Magnetic moments of NdCr4P2 (P42/mnm)

The starting structure is that of TbNi4P2 (P42/mnm), with Tb replaced by Nd, and Ni replaced by Cr.

VASP relaxed the atoms and the lattice in PBE, with PBE PAW potentials (P, Cr_pv, Nd_3), a 520 eV cutoff, Gaussian smearing of 0.1 eV and 4×4×7 k-points along the computed cell's own vectors. The spins are collinear and spin–orbit coupling is left out, so no moment has an orbital part. An atom's moment is the part within a sphere round it, so the atoms' moments needn't add up to the cell's. In a test, such moments on V to Ni lay typically 0.2 to 0.4 μB from measured ordered moments. In a test, a search of spin orders like the one below ended with antiparallel spins for three in four known antiferromagnets, and with parallel ones for seven in eight ferromagnets.

Computing times, on virtual CPUs of a shared Intel Xeon server
Method | k-points | Work | Runs | Total CPU time
PBE (VASP) | 4×4×7 | 1 cell of 14 atoms, relaxed | 13 | 7.8 h
A total includes any relaxation, mostly from another method's geometry, and further runs for band edges, spin states, other properties or references, whose cells and meshes can differ.

A machine-learned potential finds that the relaxed structure, once disturbed, distorts and gains about 48 meV per atom or more. The 4f electrons of Nd are frozen in the core, as in Nd³⁺, so no computed moment includes theirs. By Hund's rules the free ion has 3.27 μB, from spin and orbit together, and a crystal's field can lower that. The PBE formation energy is against the pure elements, each relaxed by the same method, and has no fitted corrections. In a test on known compounds, such values lay typically 0.05 eV per atom from measured enthalpies, and over 0.18 in one case of ten. It doesn't show whether the crystal is stable against other compounds.

The crystal is tetragonal (P42/mnm). Its 14-atom cell in JSON:
{"lattice_angstrom": [[7.4405, 0.0, 0.0], [0.0, 7.4405, 0.0], [0.0, 0.0, 3.7129]], "species": ["P", "P", "P", "P", "Cr", "Cr", "Cr", "Cr", "Cr", "Cr", "Cr", "Cr", "Nd", "Nd"], "fractional": [[0.215, 0.785, 0.0], [0.715, 0.715, 0.5], [0.285, 0.285, 0.5], [0.785, 0.215, 0.0], [0.3423, 0.0834, 0.0], [0.4166, 0.8423, 0.5], [0.5834, 0.1577, 0.5], [0.6577, 0.9166, 0.0], [0.8423, 0.4166, 0.5], [0.1577, 0.5834, 0.5], [0.0834, 0.3423, 0.0], [0.9166, 0.6577, 0.0], [0.0, 0.0, 0.5], [0.5, 0.5, 0.0]]}

Spin moments in μB, without the 4f electrons of Nd, in the same order of atoms:
PBE: 0.00 0.00 0.00 0.00 1.67 −1.67 −1.67 1.67 1.67 1.67 −1.67 −1.67 0.00 0.00

Net spin moment of the 14-atom cell, without the 4f electrons of Nd: PBE gives 0.00 μB
Formation energy: PBE gives −0.492 eV/atom
Volume: PBE gives 14.68 Å³ per atom

In PBE the state given has antiparallel spins that cancel, and no gap or one of under 0.1 eV. Its spins started with sizes of 3 μB on Cr. The crystal was first relaxed from a start with parallel spins, and two other patterns of signs were then tried at that geometry. The lower lay 9 meV per atom of Cr below the first state, so it was relaxed in its turn and is the one given. The first had parallel spins, with a net moment of 1.97 μB for this cell. So small a difference leaves the true order open. The relaxation kept the symmetry of the atoms and their starting spins. Any distortions of under 0.02 Å were then averaged out.